Monoclinic Cs2Al2Se3S from first principles

Cs2Al2Se3S was built from CsAlTe2 (Ama2) by replacing Te by S, then replacing 75% of the S by Se in an ordered pattern.

Our DFT code relaxed the cell in r2SCAN, with our DFT code's soft PAW datasets, plane waves to 500 eV, Gaussian smearing of 0.02 eV. That geometry also served for the hybrid HSE06 (our DFT code). A copy was also relaxed with PBEsol (our DFT code).

Computing times, on virtual CPUs of a shared AMD EPYC server
Method | k-points | One run
r2SCAN (our DFT code) | 4×4×4 | 78 s on 1 CPU
PBEsol (our DFT code) | 4×4×4 | 39 s on 1 CPU
r2SCAN+D4 (VASP) | 4×4×4 | not given
HSE06 (our DFT code) | 2×2×2 | 41 s on 1 CPU
One run is the wall time to compute the 8-atom cell from scratch, at fixed geometry with those k-points, plus any analysis of its bands, orbitals and charges, which differs between methods.

The formation energy's elemental references include the S8 molecule.

{"space_group": "Pm (No. 6)", "abc_angstrom": [7.511, 6.035, 7.577], "angles": [90, 118.76, 90], "sites": [["Al", "2c", 0.6332, 0.2533, 0.6308], ["Se", "1a", 0.5784, 0, 0.3664], ["Se", "1b", 0.3648, 0.5, 0.585], ["Se", "1a", 0.7258, 0, 0.9046], ["S", "1b", 0.884, 0.5, 0.6998], ["Cs", "1a", 0.1941, 0, 0.8165], ["Cs", "1b", 0.8209, 0.5, 0.2006]]}

At 0 K, r2SCAN finds no imaginary vibration at the zone centre. Its r2SCAN energy of mixing from CsAlS2 and CsAlSe2 in the Ama2 structure is −3 meV/atom.

Property | r2SCAN | HSE06 | PBEsol
Band gap (eV) | 3.39 | 3.80 | 2.87
Formation energy (eV/atom) | −1.421 | n/a | −1.201
Volume per atom (Å³) | 37.63 | n/a | 36.08
Mean static permittivity | 7.0 | n/a | 7.8
Bulk modulus (GPa) | n/a | n/a | 13
Harmonic-mean electron mass (m_e) | 0.348 | n/a | 0.320

In r2SCAN the gap is indirect; the valence edge is mainly Se p; the conduction edge is mainly Cs s.